Crystal record: Mn3Co (P-6m2)

The starting structure is a calculated one from the Alexandria database (agm003188420).

VASP relaxed the cell in PBEsol, with PBE PAW potentials (Mn_pv, Co), a 500 eV cutoff, Gaussian smearing of 0.1 eV. That geometry also served for r2SCAN (GPAW) and MS1 (VASP). A copy was also relaxed with the machine-learned potential MACE-MPA-0.

Computing times, on virtual CPUs of a shared Intel Xeon server
Method | k-points | One run
PBEsol (VASP) | 17×17×5 | not given
r2SCAN (GPAW) | 17×17×5 | 4.3 min on 2 CPUs
MS1 (VASP) | 17×17×5 | not given
RPA@r2SCAN (VASP) | n/a | not given
MACE-MPA-0 | n/a | under 1 s on 1 CPU
PBEsol+DMFT (w2dynamics) | 16×16×4 | not given
One run is the wall time to compute the 4-atom cell from scratch, at fixed geometry with those k-points, plus any analysis of its bands, orbitals and charges, which differs between methods. The RPA's time for a cell covers about twenty starts of its program, on the primitive cell and several k-meshes, which count as one run. DMFT's k-points and times are for primitive cells, which can have fewer atoms, and one run covers its bands and all the iterations of its loop.

The properties listed below are for a state with no moment on Co or Mn. The formation energy's elemental references include antiferromagnetic fcc Mn. MS1 is a meta-GGA “made simple”, with one fitted parameter. The density of states is a broadened average over interpolated bands, and can be 20% or more from the value at the Fermi level itself.

data_Mn3Co
_symmetry_space_group_name_H-M 'P-6m2'
_symmetry_Int_Tables_number 187
_cell_length_a 2.445
_cell_length_b 2.445
_cell_length_c 7.85
_cell_angle_alpha 90
_cell_angle_beta 90
_cell_angle_gamma 120
loop_
_atom_site_label
_atom_site_fract_x
_atom_site_fract_y
_atom_site_fract_z
Mn1 0.6667 0.3333 0
Mn2 0 0 0.2512
Co1 0.6667 0.3333 0.5

Property | Method and value
Formation energy (eV/atom) | PBEsol gives −0.040, MACE-MPA-0 gives −0.031
Volume per atom (Å³) | PBEsol gives 10.16, MACE-MPA-0 gives 10.74
Bulk modulus (GPa) | MACE-MPA-0 gives 205
Density of states within 0.4 eV of E_F (states/eV per atom) | PBEsol gives 1.34, r2SCAN gives 1.20, MS1 gives 1.17

It has no band gap in PBEsol, and the states at the Fermi level are mainly Mn d and Co d. The force field MEAM disagrees on the volume per atom, giving 11.98 Å³. Dynamical mean-field theory (PBEsol+DMFT in w2dynamics; U = 7.3 eV and J = 0.88 eV on Co d; U = 6 eV and J = 0.76 eV on Mn d) describes the paramagnet at 600 K. Such results depend on U and J. The paramagnet is a Fermi liquid. It has a mass enhancement of 1.5 and no large unscreened d moment.

At 0 K, MACE-MPA-0 finds no imaginary vibration in a supercell of 64 atoms. The RPA's numerical error is about 5 meV per atom in a crystal with a clear gap and 15 in one without, or at times three times that, so it doesn't resolve smaller differences. Its formation energies count from magnetic elements whose own energies can be 0.1 to 0.2 eV per atom off. In RPA@r2SCAN (VASP), at the PBEsol geometry and so with some strain energy, this crystal's formation energy from the elements is 0.072 eV/atom.